Relaxed structures: WP2

The amount of Li in WP2 was varied, by putting it in place of one W atom in cells of 36, 24 and 12 atoms. In each cell the atoms and the lattice relaxed.

Li substituting for W in WP2 (Cmc21), 8.33% Li, relaxed in r2SCAN:
36
Lattice="4.7571 -5.6146 4.9962 -4.7571 5.6188 5.0009 -4.7571 -5.6146 4.9962" pbc="T T T"
P -1.586 -0.794 1.916
P -1.586 -2.256 3.502
P 1.601 -2.219 3.501
P -3.202 3.359 3.484
P -3.108 -4.825 4.435
P -0.063 -4.825 4.435
P 3.171 -4.799 4.419
P -1.586 0.792 4.395
W -3.165 -1.044 5.02
W -0.007 -1.044 5.02
W -4.764 4.58 5.011
P -3.159 -3.316 5.976
P -0.012 -3.316 5.976
P -4.762 2.233 5.963
P -3.231 -6.444 6.844
P 0.059 -6.444 6.844
P -4.751 -0.766 6.928
P -1.586 -0.767 6.981
W -4.745 -4.583 7.495
W 1.574 -4.583 7.495
Li -1.586 -4.522 7.469
W -6.343 1.054 7.503
W -3.169 1.066 7.523
P -0.016 -7.834 8.497
P -4.727 -2.256 8.48
P -1.586 -2.269 8.559
P -3.186 -4.887 9.386
P 0.015 -4.887 9.386
W -1.586 -6.656 10.04
W -6.343 -1.071 9.994
W -3.164 -1.035 10.007
P -1.586 -8.95 10.985
P -6.343 -3.375 10.991
P -3.167 -3.382 10.959
P -3.178 -6.38 11.924
W -4.759 -4.548 12.519

Li substituting for W in WP2 (Cmc21), 8.33% Li, relaxed in PBEsol:
36
Lattice="4.7036 -5.5916 4.9579 -4.7036 5.5953 4.962 -4.7036 -5.5916 4.9579" pbc="T T T"
P -1.568 -0.807 1.9
P -1.568 -2.274 3.485
P 1.579 -2.237 3.481
P -3.163 3.316 3.461
P -3.078 -4.795 4.405
P -0.058 -4.795 4.405
P 3.136 -4.772 4.388
P -1.568 0.799 4.363
W -3.131 -1.031 4.976
W -0.005 -1.031 4.976
P -3.115 -3.278 5.947
P -0.021 -3.278 5.947
P -4.709 2.252 5.921
P -3.186 -6.419 6.8
P 0.05 -6.419 6.8
P -4.698 -0.771 6.876
P -1.568 -0.776 6.927
W -4.694 -4.567 7.429
W 1.558 -4.567 7.429
Li -1.568 -4.534 7.388
W -6.272 1.048 7.438
W -3.136 1.062 7.461
P -0.012 -7.829 8.439
P -4.676 -2.276 8.419
P -1.568 -2.301 8.492
P -3.138 -4.851 9.305
P 0.002 -4.851 9.305
W -6.272 -1.063 9.909
W -3.13 -1.03 9.919
W -0.006 -1.03 9.919
W -1.568 -6.622 9.954
P -1.568 -8.886 10.907
P -6.272 -3.333 10.912
P -3.13 -3.34 10.878
P -3.142 -6.363 11.834
W -4.703 -4.53 12.419

Li substituting for W in WP2 (Cmc21), 12.5% Li, relaxed in r2SCAN:
24
Lattice="-4.7433 5.6324 0.0044 1.5796 5.6272 -5.0074 -1.5784 -5.6341 -5.0147" pbc="T T T"
P -1.564 2.294 -9.041
P -1.65 -0.815 -8.151
P -3.086 4.796 -8.151
W -3.161 1.043 -7.49
Li 0.009 1.104 -7.548
P -1.552 -2.247 -6.521
P -3.186 3.382 -6.508
P -0.021 3.365 -6.474
P -4.804 0.781 -5.568
P -1.588 0.751 -5.623
P -3.153 6.374 -5.61
P 0.062 6.429 -5.573
W -3.163 -1.057 -5.001
W -4.738 4.579 -4.954
W -1.582 4.591 -4.991
W -3.168 10.198 -4.991
P -1.586 2.242 -4.043
P -4.734 2.303 -4.039
P -3.164 7.875 -4.032
P -3.166 4.843 -3.069
P -1.589 -0.792 -3.042
W -3.172 1.047 -2.489
W 0.003 1.052 -2.495
P -3.153 3.364 -1.503

Li substituting for W in WP2 (Cmc21), 12.5% Li, relaxed in PBEsol:
24
Lattice="-4.6876 5.6074 0.0042 1.561 5.6024 -4.9676 -1.5592 -5.6085 -4.9738" pbc="T T T"
P -1.531 2.311 -8.949
P -1.622 -0.813 -8.079
P -3.059 4.773 -8.081
Li 0.009 1.063 -7.509
W -3.124 1.042 -7.434
P -1.535 -2.263 -6.463
P -3.148 3.342 -6.45
P -0.022 3.303 -6.418
P -1.554 0.767 -5.581
P -3.132 6.361 -5.575
P -4.744 0.789 -5.52
P 0.06 6.411 -5.525
W -3.12 -1.042 -4.969
W -1.566 4.577 -4.962
W -3.131 10.153 -4.96
W -4.684 4.568 -4.922
P -4.694 2.314 -3.989
P -1.568 2.265 -4.003
P -3.126 7.867 -3.998
P -1.57 -0.804 -3.013
P -3.126 4.813 -3.045
W -3.13 1.041 -2.474
W 0.002 1.048 -2.482
P -3.114 3.323 -1.485

Li substituting for W in WP2 (Cmc21), 25% Li, relaxed in r2SCAN:
12
Lattice="-1.5724 -5.6791 0.0239 -3.1529 0.0236 -5.0816 3.1417 0.0222 -5.0745" pbc="T T T"
W -1.59 -4.623 -7.564
P -1.598 -2.246 -6.585
P -3.101 -4.915 -5.642
P -0.065 -4.905 -5.626
W 0.001 -1.05 -5.043
W -3.158 -1.035 -4.984
P -3.27 -3.372 -4.149
P 0.09 -3.377 -4.112
P -1.608 -0.803 -3.133
P 1.613 -0.822 -3.142
Li -1.578 -4.468 -2.568
P -1.524 -2.213 -1.489

Li substituting for W in WP2 (Cmc21), 25% Li, relaxed in PBEsol:
12
Lattice="-1.5544 -5.6399 0.0214 -3.1148 0.0209 -5.0411 3.1014 0.0212 -5.0325" pbc="T T T"
W -1.571 -4.589 -7.515
P -1.585 -2.253 -6.532
P -3.077 -4.862 -5.607
P -0.054 -4.854 -5.595
W -3.119 -1.017 -4.953
W -0.002 -1.037 -5.016
P -3.198 -3.326 -4.096
P 0.065 -3.328 -4.068
P -1.585 -0.815 -3.099
P 1.577 -0.812 -3.112
Li -1.56 -4.473 -2.56
P -1.505 -2.249 -1.46
